Triclinic Na4AlGa3O8 from first principles

Na4AlGa3O8 was derived from AgAlO2 (Pna21) by replacing Ag by Cu, then replacing 75% of the Al by Ga in an ordered pattern, then replacing Cu by Na.

VASP relaxed the cell in r2SCAN, with PBE PAW potentials (O, Na_pv, Al, Ga_d), a 520 eV cutoff, Gaussian smearing of 0.02 eV. That geometry also served for G0W0@HSE06 (VASP).

Computing times, on virtual CPUs of a shared AMD EPYC server
Method | k-points | One run
r2SCAN (VASP) | 5×4×5 | 4.1 min on 6 CPUs
r2SCAN+rVV10 (VASP) | 5×4×5 | 8.1 min on 4 CPUs
TASK (VASP) | 5×4×5 | 5.2 min on 4 CPUs
HSE12 (VASP) | 3×2×3 | 5.1 min on 16 CPUs
HSE06 (VASP) | 3×2×3 | 4.3 min on 16 CPUs
G0W0@HSE06 (VASP) | 2×2×2 | 26 min on 16 CPUs
evGW0@PBEsol (VASP) | 2×2×2 | 9.2 min on 16 CPUs
G0W0+BSE (VASP) | 5×4×5 | 69 min on 16 CPUs
One run is the wall time to compute the 16-atom cell from scratch, at fixed geometry with those k-points, plus any analysis of its bands, orbitals and charges, which differs between methods. The time of a method with +BSE in its name includes its semilocal bands and screening, but not the run whose gap it borrows.

The G0W0@HSE06 gap is rough, as its basis and k-mesh aren't fully converged.

The crystal is triclinic, P1 (No. 1), with a = 5.261 Å, b = 5.488 Å, c = 7.152 Å, α = 90.0°, β = 90.0°, γ = 90.0°. Its sites are O (0.646, 0.965, 0.591), (0.146, 0.043, 0.409), (0.166, 0.542, 0.086), (0.651, 0.466, 0.921), (0.576, 0.874, 0.166), (0.076, 0.110, 0.840), (0.074, 0.610, 0.660), (0.574, 0.390, 0.326); Ga (0.994, 0.937, 0.626), (0.495, 0.065, 0.371), (0.997, 0.437, 0.876); Al (0.496, 0.565, 0.126); Na (0.010, 0.929, 0.123), (0.513, 0.068, 0.883), (0.515, 0.564, 0.622), (0.011, 0.434, 0.373).

Method | Band gap (eV) | Formation energy (eV/atom) | Volume per atom (Å³) | Harmonic-mean electron mass (m_e)
r2SCAN | 3.79 | −2.283 | 12.91 | 0.388
G0W0@HSE06 | 6.24 | n/a | n/a | n/a

In r2SCAN the gap is indirect; the valence edge is mainly O p; the conduction edge is mainly O s and Ga s. The self-consistent evGW0@PBEsol in the program VASP gives a band gap of 5.84 eV. Excitons were added by the Bethe-Salpeter equation (G0W0+BSE, in VASP), on PBEsol bands moved rigidly to the gap of G0W0@HSE06. The equation's k-mesh and limited bands can put its refractive index 5% off, or 10% near the absorption edge. Too narrow a borrowed gap puts the excitons too low by as much, and an index too high. In G0W0+BSE, the mean refractive index at 589 nm is 1.69.

At 0 K, the machine-learned potential MACE-MPA-0 finds no imaginary vibration in a supercell of 64 atoms.